Relaxed structures: Mg2CdHgSe4

Films of Mg2CdHgSe4 with (010) faces were cut to different thicknesses. Each has the bulk's composition, and bare surfaces. Indices refer to the conventional cell of the ordered crystal (Cm). The in-plane lattice was held at the bulk's, and all atoms relaxed.

Mg2CdHgSe4 (Cm), relaxed in HSE06:
{"group": "Cm", "cell": {"a": 14.207, "b": 4.297, "c": 7.387, "beta": 100.21}, "sites": [["Cd", "2a", 0.0016, 0.5, 0.5036], ["Hg", "2a", 0.2488, 0.5, 0.2445], ["Mg", "2a", 0.2504, 0, 0.7533], ["Mg", "2a", 0.4993, 0.5, 0.0001], ["Se", "2a", 0.0573, 0.5, 0.179], ["Se", "2a", 0.0666, 0, 0.698], ["Se", "2a", 0.3115, 0, 0.4444], ["Se", "2a", 0.3146, 0.5, 0.9271]]}

The (010) surface of Mg2CdHgSe4 (Cm), 4.3 Å film, relaxed in HSE06:
16
Lattice="7.3866 0.0072 0 -2.5305 13.9795 0 0 0 15.1398" pbc="T T F"
Se 3.417 2.489 6.185
Se 0.988 5.979 6.317
Se 3.498 12.987 6.307
Se -1.419 9.468 6.412
Cd 3.875 0.135 7.193
Mg 1.402 3.655 7.171
Mg -1.044 7.126 7.254
Hg 3.801 10.607 7.33
Hg 5.067 3.617 7.81
Mg 0.221 0.136 7.886
Cd 2.609 7.125 7.947
Mg 0.137 10.645 7.969
Se -0.154 2.478 8.728
Se 4.763 5.997 8.833
Se -0.277 12.969 8.822
Se 2.152 9.479 8.954

The (010) surface of Mg2CdHgSe4 (Cm), 4.3 Å film, relaxed in PBEsol:
16
Lattice="7.3301 0 0 -2.5247 13.9037 0 0 0 15.1398" pbc="T T F"
Se 3.388 2.451 6.176
Se 0.98 5.948 6.278
Se 3.437 12.903 6.308
Se -1.422 9.426 6.375
Cd 3.843 0.133 7.231
Mg 1.404 3.648 7.205
Mg -1.039 7.094 7.26
Hg 3.764 10.536 7.344
Hg 5.027 3.584 7.796
Mg 0.224 0.142 7.88
Cd 2.58 7.085 7.908
Mg 0.142 10.6 7.935
Se -0.16 2.474 8.764
Se 4.699 5.951 8.832
Se -0.282 12.9 8.862
Se 2.126 9.403 8.964

The (010) surface of Mg2CdHgSe4 (Cm), 4.3 Å film, relaxed in r2SCAN:
16
Lattice="7.3798 0.0054 0 -2.5315 13.9682 0 0 0 15.1398" pbc="T T F"
Se 3.4 2.477 6.165
Se 0.987 5.974 6.311
Se 3.491 12.975 6.308
Se -1.42 9.461 6.41
Cd 3.878 0.141 7.206
Mg 1.404 3.657 7.176
Mg -1.039 7.122 7.254
Hg 3.789 10.591 7.349
Hg 5.055 3.607 7.791
Mg 0.227 0.137 7.886
Cd 2.612 7.125 7.934
Mg 0.138 10.641 7.964
Se -0.154 2.477 8.729
Se 4.757 5.991 8.831
Se -0.279 12.958 8.829
Se 2.134 9.462 8.975

The (010) surface of Mg2CdHgSe4 (Cm), 6.4 Å film, relaxed in HSE06:
24
Lattice="7.3866 0.0072 0 -2.5305 13.9795 0 0 0 17.2795" pbc="T T F"
Se 3.575 2.633 6.284
Se 1.111 6.043 6.345
Se -1.17 9.541 6.4
Se 3.671 13.186 6.382
Cd 3.85 0.128 6.882
Mg 1.316 3.61 6.861
Mg -1.109 7.073 6.87
Hg 3.967 10.676 6.912
Se -0.142 2.534 8.64
Hg 4.555 3.332 8.64
Se 4.774 6.057 8.64
Cd 2.201 6.853 8.64
Se 2.29 9.532 8.64
Mg -0.151 10.347 8.64
Se -0.255 12.961 8.64
Mg 4.712 13.931 8.64
Cd 3.85 0.128 10.398
Mg 1.316 3.61 10.419
Mg -1.109 7.073 10.41
Hg 3.967 10.676 10.367
Se 1.111 6.043 10.935
Se -1.17 9.541 10.88
Se 3.671 13.186 10.897
Se 3.575 2.633 10.995

The (010) surface of Mg2CdHgSe4 (Cm), 6.4 Å film, relaxed in PBEsol:
24
Lattice="7.3301 0 0 -2.5247 13.9037 0 0 0 17.2795" pbc="T T F"
Se 3.57 2.614 6.27
Se 1.122 6.025 6.331
Se -1.163 9.5 6.386
Se 3.629 13.107 6.373
Cd 3.838 0.139 6.933
Mg 1.313 3.592 6.881
Mg -1.106 7.035 6.89
Hg 3.932 10.618 6.963
Se -0.173 2.527 8.64
Hg 4.476 3.288 8.64
Se 4.706 5.998 8.64
Cd 2.152 6.785 8.64
Se 2.253 9.446 8.64
Mg -0.178 10.281 8.64
Se -0.275 12.891 8.64
Mg 4.639 13.847 8.64
Cd 3.838 0.139 10.347
Hg 3.932 10.618 10.317
Mg 1.313 3.592 10.399
Mg -1.106 7.035 10.39
Se 1.122 6.025 10.948
Se -1.163 9.5 10.893
Se 3.629 13.107 10.906
Se 3.57 2.614 11.01

The (010) surface of Mg2CdHgSe4 (Cm), 6.4 Å film, relaxed in r2SCAN:
24
Lattice="7.3798 0.0054 0 -2.5315 13.9682 0 0 0 17.2795" pbc="T T F"
Se 3.569 2.63 6.263
Se 1.108 6.037 6.337
Se -1.159 9.529 6.4
Se 3.67 13.186 6.385
Cd 3.855 0.135 6.903
Mg 1.309 3.606 6.856
Mg -1.112 7.062 6.868
Hg 3.977 10.675 6.936
Se -0.145 2.541 8.64
Hg 4.505 3.306 8.64
Se 4.766 6.046 8.64
Cd 2.191 6.832 8.64
Se 2.279 9.509 8.64
Mg -0.15 10.336 8.64
Se -0.265 12.946 8.64
Mg 4.708 13.933 8.64
Hg 3.977 10.675 10.344
Cd 3.855 0.135 10.376
Mg 1.309 3.606 10.424
Mg -1.112 7.062 10.412
Se 1.108 6.037 10.942
Se -1.159 9.529 10.879
Se 3.67 13.186 10.895
Se 3.569 2.63 11.017

The (010) surface of Mg2CdHgSe4 (Cm), 8.6 Å film, relaxed in HSE06:
32
Lattice="7.3866 0.0072 0 -2.5305 13.9795 0 0 0 19.4193" pbc="T T F"
Se 3.588 2.611 6.234
Se 1.104 6.026 6.3
Se -1.233 9.554 6.344
Se 3.655 13.167 6.341
Cd 3.892 0.155 7.019
Mg 1.427 3.65 7.023
Mg -1.037 7.135 6.997
Hg 3.934 10.688 7.036
Hg 4.818 3.428 8.386
Cd 2.307 6.928 8.441
Mg -0.157 10.418 8.483
Mg 4.761 13.929 8.51
Se -0.046 2.527 8.747
Se 4.83 6.103 8.731
Se 2.269 9.569 8.728
Se -0.222 12.993 8.73
Se 3.534 2.579 10.691
Se 1.044 6.004 10.69
Se -1.311 9.516 10.673
Se 3.565 13.092 10.688
Mg 1.108 3.429 10.936
Mg 6.026 6.939 10.909
Hg 3.552 10.417 11.033
Cd 1.042 13.918 10.978
Mg 0.228 0.145 12.422
Hg 5.199 3.698 12.383
Cd 2.627 7.145 12.4
Mg 0.162 10.64 12.397
Se 0.032 2.564 13.075
Se 4.92 6.177 13.079
Se -0.161 13.016 13.12
Se 2.323 9.601 13.185

The (010) surface of Mg2CdHgSe4 (Cm), 8.6 Å film, relaxed in PBEsol:
32
Lattice="7.3301 0 0 -2.5247 13.9037 0 0 0 19.4193" pbc="T T F"
Se 3.575 2.585 6.228
Se 1.113 6.003 6.294
Se -1.24 9.505 6.319
Se 3.595 13.082 6.328
Mg -1.019 7.103 7.049
Cd 3.875 0.168 7.082
Mg 1.446 3.646 7.09
Hg 3.898 10.629 7.083
Hg 4.772 3.389 8.39
Cd 2.279 6.885 8.437
Mg -0.18 10.365 8.459
Mg 4.692 13.839 8.498
Se 2.236 9.501 8.748
Se -0.058 2.508 8.78
Se 4.767 6.046 8.753
Se -0.236 12.928 8.758
Se -1.32 9.46 10.639
Se 3.498 2.55 10.671
Se 1.026 5.976 10.661
Se 3.505 12.998 10.667
Mg 5.955 6.887 10.921
Mg 1.083 3.413 10.96
Hg 3.51 10.341 11.029
Cd 1.016 13.837 10.983
Hg 5.16 3.677 12.337
Cd 2.613 7.12 12.337
Mg 0.183 10.598 12.329
Mg 0.243 0.151 12.37
Se 0.022 2.553 13.101
Se 4.858 6.13 13.092
Se -0.149 12.954 13.126
Se 2.312 9.537 13.191

The (010) surface of Mg2CdHgSe4 (Cm), 8.6 Å film, relaxed in r2SCAN:
32
Lattice="7.3798 0.0054 0 -2.5315 13.9682 0 0 0 19.4193" pbc="T T F"
Se 3.581 2.607 6.211
Se 1.099 6.018 6.295
Se -1.228 9.544 6.343
Se 3.652 13.167 6.343
Cd 3.899 0.168 7.045
Mg 1.428 3.646 7.021
Mg -1.04 7.125 6.995
Hg 3.937 10.687 7.062
Hg 4.802 3.411 8.379
Cd 2.299 6.911 8.441
Mg -0.162 10.411 8.483
Mg 4.754 13.921 8.515
Se -0.04 2.526 8.749
Se 4.823 6.098 8.734
Se 2.255 9.551 8.736
Se -0.228 12.98 8.732
Se 3.521 2.566 10.684
Se 1.037 5.996 10.687
Se -1.306 9.51 10.671
Se 3.557 13.082 10.685
Mg 1.103 3.427 10.937
Mg 6.02 6.937 10.904
Hg 3.537 10.396 11.041
Cd 1.033 13.896 10.978
Mg 0.225 0.141 12.424
Hg 5.203 3.703 12.357
Cd 2.633 7.152 12.374
Mg 0.162 10.63 12.398
Se 0.038 2.56 13.076
Se 4.918 6.182 13.076
Se -0.166 13.002 13.125
Se 2.315 9.591 13.208

The (010) surface of Mg2CdHgSe4 (Cm), 10.7 Å film, relaxed in HSE06:
40
Lattice="7.3866 0.0072 0 -2.5305 13.9795 0 0 0 21.5591" pbc="T T F"
Se 3.614 2.643 6.249
Se 1.151 6.059 6.318
Se -1.147 9.574 6.385
Se 3.698 13.217 6.367
Mg -1.02 7.132 6.947
Cd 3.903 0.172 6.956
Mg 1.418 3.659 6.951
Hg 4.016 10.731 6.957
Hg 4.749 3.417 8.487
Cd 2.297 6.912 8.531
Se 2.313 9.573 8.614
Mg -0.123 10.406 8.579
Se -0.223 12.99 8.643
Mg 4.759 13.95 8.587
Se -0.069 2.544 8.661
Se 4.835 6.105 8.663
Se 3.541 2.607 10.78
Mg 1.081 3.45 10.78
Se 1.083 6.034 10.78
Mg 6.041 6.934 10.78
Se -1.231 9.525 10.78
Hg 3.621 10.422 10.78
Se 3.61 13.129 10.78
Cd 1.064 13.92 10.78
Se -0.069 2.544 12.898
Se 4.835 6.105 12.896
Se 2.313 9.573 12.945
Se -0.223 12.99 12.916
Cd 2.297 6.912 13.028
Mg -0.123 10.406 12.98
Mg 4.759 13.95 12.972
Hg 4.749 3.417 13.072
Cd 3.903 0.172 14.603
Mg 1.418 3.659 14.608
Mg -1.02 7.132 14.612
Hg 4.016 10.731 14.602
Se 1.151 6.059 15.241
Se -1.147 9.574 15.174
Se 3.698 13.217 15.192
Se 3.614 2.643 15.31

The (010) surface of Mg2CdHgSe4 (Cm), 10.7 Å film, relaxed in PBEsol:
40
Lattice="7.3301 0 0 -2.5247 13.9037 0 0 0 21.5591" pbc="T T F"
Se 3.606 2.619 6.242
Se 1.167 6.044 6.316
Se -1.136 9.535 6.377
Se 3.652 13.137 6.364
Cd 3.892 0.184 7.02
Mg 1.429 3.651 6.994
Mg -1.004 7.101 6.988
Hg 3.989 10.674 7.013
Hg 4.683 3.377 8.499
Cd 2.26 6.864 8.542
Se 2.288 9.501 8.631
Mg -0.138 10.348 8.583
Mg 4.691 13.863 8.591
Se -0.091 2.532 8.669
Se 4.77 6.05 8.672
Se -0.238 12.923 8.662
Se 3.506 2.577 10.78
Mg 1.052 3.429 10.78
Se 1.072 6.008 10.78
Mg 5.969 6.881 10.78
Se -1.23 9.469 10.78
Hg 3.587 10.358 10.78
Se 3.556 13.044 10.78
Cd 1.038 13.836 10.78
Se -0.091 2.532 12.89
Se 4.77 6.05 12.887
Se 2.288 9.501 12.928
Se -0.238 12.923 12.897
Cd 2.26 6.864 13.017
Mg -0.138 10.348 12.976
Mg 4.691 13.863 12.968
Hg 4.683 3.377 13.06
Cd 3.892 0.184 14.54
Hg 3.989 10.674 14.546
Mg 1.429 3.651 14.565
Mg -1.004 7.101 14.571
Se 1.167 6.044 15.243
Se -1.136 9.535 15.182
Se 3.652 13.137 15.195
Se 3.606 2.619 15.317

The (010) surface of Mg2CdHgSe4 (Cm), 10.7 Å film, relaxed in r2SCAN:
40
Lattice="7.3798 0.0054 0 -2.5315 13.9682 0 0 0 21.5591" pbc="T T F"
Se 3.608 2.638 6.226
Se 1.15 6.055 6.313
Se -1.137 9.564 6.385
Se 3.691 13.218 6.372
Mg 1.421 3.659 6.949
Mg -1.02 7.123 6.945
Cd 3.903 0.181 6.985
Hg 4.026 10.733 6.979
Hg 4.729 3.401 8.48
Cd 2.29 6.899 8.533
Se 2.302 9.557 8.615
Mg -0.125 10.397 8.582
Se -0.235 12.975 8.649
Mg 4.749 13.944 8.592
Se -0.064 2.545 8.66
Se 4.828 6.1 8.663
Se 3.528 2.598 10.78
Mg 1.072 3.448 10.78
Se 1.077 6.026 10.78
Mg 6.029 6.923 10.78
Se -1.22 9.511 10.78
Hg 3.621 10.404 10.78
Se 3.605 13.123 10.78
Cd 1.061 13.901 10.78
Se -0.064 2.545 12.9
Se 4.828 6.1 12.896
Se 2.302 9.557 12.944
Se -0.235 12.975 12.91
Cd 2.29 6.899 13.026
Mg -0.125 10.397 12.977
Mg 4.749 13.944 12.968
Hg 4.729 3.401 13.079
Cd 3.903 0.181 14.574
Mg 1.421 3.659 14.61
Mg -1.02 7.123 14.614
Hg 4.026 10.733 14.58
Se 1.15 6.055 15.246
Se -1.137 9.564 15.174
Se 3.691 13.218 15.187
Se 3.608 2.638 15.333
